Relaxed structures: PbSe

In PbSe, every Pb atom was replaced by Zn, Ge or Sn. Each began in the structure of PbSe, and the atoms and the lattice relaxed within its symmetry.

PbSe (I4/mmm), unstable to distortion according to a learned potential, relaxed in r2SCAN+rVV10 (VASP):
{"group": "I4/mmm", "cell": {"a": 4.353, "c": 13.088}, "sites": [["Pb", "4e", 0, 0, 0.1408], ["Se", "4e", 0, 0, 0.3542]]}

PbSe (I4/mmm), unstable to distortion according to a learned potential, relaxed in rev-vdW-DF2 (VASP):
{"group": "I4/mmm", "cell": {"a": 4.371, "c": 13.046}, "sites": [["Pb", "4e", 0, 0, 0.1413], ["Se", "4e", 0, 0, 0.3573]]}

PbSe (I4/mmm), unstable to distortion according to a learned potential, relaxed in LDA (GPAW):
{"group": "I4/mmm", "cell": {"a": 4.269, "c": 12.664}, "sites": [["Pb", "4e", 0, 0, 0.1392], ["Se", "4e", 0, 0, 0.3582]]}

PbSe (I4/mmm), unstable to distortion according to a learned potential, relaxed in vdW-DF2 (SIESTA):
{"group": "I4/mmm", "cell": {"a": 4.573, "c": 13.817}, "sites": [["Pb", "4e", 0, 0, 0.1433], ["Se", "4e", 0, 0, 0.3552]]}

ZnSe (I4/mmm), unstable to distortion according to a learned potential, relaxed in r2SCAN+rVV10 (VASP):
{"group": "I4/mmm", "cell": {"a": 3.635, "c": 13.579}, "sites": [["Se", "4e", 0, 0, 0.3622], ["Zn", "4e", 0, 0, 0.1771]]}

ZnSe (I4/mmm), unstable to distortion according to a learned potential, relaxed in rev-vdW-DF2 (VASP):
{"group": "I4/mmm", "cell": {"a": 3.659, "c": 13.362}, "sites": [["Se", "4e", 0, 0, 0.3657], ["Zn", "4e", 0, 0, 0.1754]]}

ZnSe (I4/mmm), unstable to distortion according to a learned potential, relaxed in vdW-DF2 (SIESTA):
{"group": "I4/mmm", "cell": {"a": 3.861, "c": 13.561}, "sites": [["Se", "4e", 0, 0, 0.3629], ["Zn", "4e", 0, 0, 0.1692]]}

GeSe (I4/mmm), unstable to distortion according to a learned potential, relaxed in r2SCAN+rVV10 (VASP):
{"group": "I4/mmm", "cell": {"a": 4.005, "c": 11.904}, "sites": [["Ge", "4e", 0, 0, 0.1448], ["Se", "4e", 0, 0, 0.3543]]}

GeSe (I4/mmm), unstable to distortion according to a learned potential, relaxed in rev-vdW-DF2 (VASP):
{"group": "I4/mmm", "cell": {"a": 4.032, "c": 11.896}, "sites": [["Ge", "4e", 0, 0, 0.1435], ["Se", "4e", 0, 0, 0.3561]]}

GeSe (I4/mmm), unstable to distortion according to a learned potential, relaxed in vdW-DF2 (SIESTA):
{"group": "I4/mmm", "cell": {"a": 4.278, "c": 12.712}, "sites": [["Ge", "4e", 0, 0, 0.1475], ["Se", "4e", 0, 0, 0.3536]]}

SnSe (I4/mmm), unstable to distortion according to a learned potential, relaxed in r2SCAN+rVV10 (VASP):
{"group": "I4/mmm", "cell": {"a": 4.236, "c": 12.711}, "sites": [["Se", "4e", 0, 0, 0.352], ["Sn", "4e", 0, 0, 0.1383]]}

SnSe (I4/mmm), unstable to distortion according to a learned potential, relaxed in rev-vdW-DF2 (VASP):
{"group": "I4/mmm", "cell": {"a": 4.266, "c": 12.691}, "sites": [["Se", "4e", 0, 0, 0.3551], ["Sn", "4e", 0, 0, 0.1389]]}

SnSe (I4/mmm), unstable to distortion according to a learned potential, relaxed in LDA (GPAW):
{"group": "I4/mmm", "cell": {"a": 4.146, "c": 12.298}, "sites": [["Se", "4e", 0, 0, 0.357], ["Sn", "4e", 0, 0, 0.1356]]}

SnSe (I4/mmm), unstable to distortion according to a learned potential, relaxed in vdW-DF2 (SIESTA):
{"group": "I4/mmm", "cell": {"a": 4.508, "c": 13.533}, "sites": [["Se", "4e", 0, 0, 0.3511], ["Sn", "4e", 0, 0, 0.1414]]}

SnSe (I4/mmm), held on the lattice of PbSe, relaxed in r2SCAN+rVV10 (VASP):
{"group": "I4/mmm", "cell": {"a": 4.352, "c": 13.089}, "sites": [["Se", "4e", 0, 0, 0.3492], ["Sn", "4e", 0, 0, 0.1436]]}

SnSe (I4/mmm), held on the lattice of PbSe, relaxed in rev-vdW-DF2 (VASP):
{"group": "I4/mmm", "cell": {"a": 4.37, "c": 13.047}, "sites": [["Se", "4e", 0, 0, 0.3523], ["Sn", "4e", 0, 0, 0.1435]]}

SnSe (I4/mmm), held on the lattice of PbSe, relaxed in vdW-DF2 (SIESTA):
{"group": "I4/mmm", "cell": {"a": 4.573, "c": 13.815}, "sites": [["Se", "4e", 0, 0, 0.3492], ["Sn", "4e", 0, 0, 0.1443]]}
